Computed properties of Zr2NbMoC3 (R3m)

This crystal was built from Ta2NbMoC3 (R3m; itself made from Nb4C3 by substitution) by replacing Ta by Zr.

We optimised the atoms and lattice with plane-wave r2SCAN, keeping the symmetry. For comparison we relaxed it with the hybrid HSE06 and PBEsol.

Computing times, on virtual CPUs of a shared AMD EPYC server
Method | k-points | One run
r2SCAN | 14×14×14 | 2.7 min on 1 CPU
PBEsol | 14×14×14 | 98 s on 1 CPU
r2SCAN+D3(BJ)+SOC | 14×14×14 | 2.5 min on 12 CPUs
HSE06 | 11×11×11 | 54 s on 12 CPUs
One run is the wall time to compute the 7-atom cell from scratch, at fixed geometry with those k-points, plus any analysis of its bands, orbitals and charges, which differs between methods.

The formation energy's elemental references include diamond-cubic C. The resistivity is only the part that phonons cause in a perfect, ordered crystal, by the Boltzmann equation with harmonic phonons and no thermal expansion. In tests, half of 74 compounds measured 1.1 to 2 times r2SCAN's value, or 1.2 to 2.1 times PBEsol's, in part from their defects. A quarter measured more, carbides often several times as much, and a few about a third less than was computed. The mean over directions is the inverse of the mean conductivity, and is near a polycrystal's value. HSE06 tends to make a metal's bands too wide and its moments too large, so a GGA is often nearer to measurement.

Method | Formation energy (eV/atom) | Volume per atom (Å³) | Resistivity from phonons at 300 K (mean over directions), in μΩ cm | Bulk modulus (GPa)
r2SCAN | −0.609 | 13.13 | n/a | n/a
HSE06 | −0.587 | 12.90 | n/a | n/a
PBEsol | −0.557 | 12.81 | 53.2 | 232

It has no band gap in r2SCAN. It has none in HSE06 either.

At 0 K, PBEsol finds no imaginary vibration in a supercell of 875 atoms.

The crystal is trigonal (R3m). Its primitive cell in POSCAR format:
Zr2NbMoC3
1.0
-3.1845 0 0
1.5922 -2.7578 0
1.5922 0.9193 10.4651
C Nb Mo Zr
3 1 1 2
Direct
0.9923 0.4961 0.4884
0.998 0.999 0.997
0.8402 0.9201 0.7604
0.5827 0.7913 0.374
0.2521 0.626 0.8781
0.7494 0.3747 0.1241
0.4153 0.2077 0.623